Relaxed structures: Ba2FeTaO6

In Ba2FeTaO6, every Fe atom was replaced by Sc, Ti, Co or Ru. Each began in the structure of Ba2FeTaO6, and the atoms and the lattice relaxed within its symmetry.

Ba2FeTaO6 (P4/mmm), spin-polarized, relaxed in LAK (VASP):
{"group": "P4/mmm", "cell": {"a": 4.066, "c": 8.374}, "sites": [["Ba", "2h", 0.5, 0.5, 0.2274], ["Fe", "1a", 0, 0, 0], ["O", "2e", 0, 0.5, 0.5], ["O", "2f", 0, 0.5, 0], ["O", "2g", 0, 0, 0.2647], ["Ta", "1b", 0, 0, 0.5]]}

Ba2ScTaO6 (P4/mmm), relaxed in PBE (VASP):
{"group": "P4/mmm", "cell": {"a": 4.131, "c": 8.394}, "sites": [["Ba", "2h", 0.5, 0.5, 0.2286], ["O", "2e", 0, 0.5, 0.5], ["O", "2f", 0, 0.5, 0], ["O", "2g", 0, 0, 0.2661], ["Sc", "1a", 0, 0, 0], ["Ta", "1b", 0, 0, 0.5]]}

Ba2TiTaO6 (P4/mmm), relaxed in PBE (VASP):
{"group": "P4/mmm", "cell": {"a": 4.075, "c": 8.173}, "sites": [["Ba", "2h", 0.5, 0.5, 0.2361], ["O", "2e", 0, 0.5, 0.5], ["O", "2f", 0, 0.5, 0], ["O", "2g", 0, 0, 0.2532], ["Ta", "1b", 0, 0, 0.5], ["Ti", "1a", 0, 0, 0]]}

Ba2TiTaO6 (P4/mmm), relaxed in LDA (SIESTA):
{"group": "P4/mmm", "cell": {"a": 3.995, "c": 7.991}, "sites": [["Ba", "2h", 0.5, 0.5, 0.2376], ["O", "2e", 0, 0.5, 0.5], ["O", "2f", 0, 0.5, 0], ["O", "2g", 0, 0, 0.2515], ["Ta", "1b", 0, 0, 0.5], ["Ti", "1a", 0, 0, 0]]}

Ba2CoTaO6 (P4/mmm), spin-polarized, unstable to distortion according to a learned potential, relaxed in LDA (SIESTA):
{"group": "P4/mmm", "cell": {"a": 3.948, "c": 8.028}, "sites": [["Ba", "2h", 0.5, 0.5, 0.2261], ["Co", "1a", 0, 0, 0], ["O", "2e", 0, 0.5, 0.5], ["O", "2f", 0, 0.5, 0], ["O", "2g", 0, 0, 0.2574], ["Ta", "1b", 0, 0, 0.5]]}

Ba2RuTaO6 (P4/mmm), spin-polarized, relaxed in PBE (VASP):
{"group": "P4/mmm", "cell": {"a": 4.095, "c": 8.137}, "sites": [["Ba", "2h", 0.5, 0.5, 0.2288], ["O", "2e", 0, 0.5, 0.5], ["O", "2f", 0, 0.5, 0], ["O", "2g", 0, 0, 0.2576], ["Ru", "1a", 0, 0, 0], ["Ta", "1b", 0, 0, 0.5]]}

Ba2RuTaO6 (P4/mmm), spin-polarized, relaxed in LAK (VASP):
{"group": "P4/mmm", "cell": {"a": 4.113, "c": 8.23}, "sites": [["Ba", "2h", 0.5, 0.5, 0.2287], ["O", "2e", 0, 0.5, 0.5], ["O", "2f", 0, 0.5, 0], ["O", "2g", 0, 0, 0.2624], ["Ru", "1a", 0, 0, 0], ["Ta", "1b", 0, 0, 0.5]]}
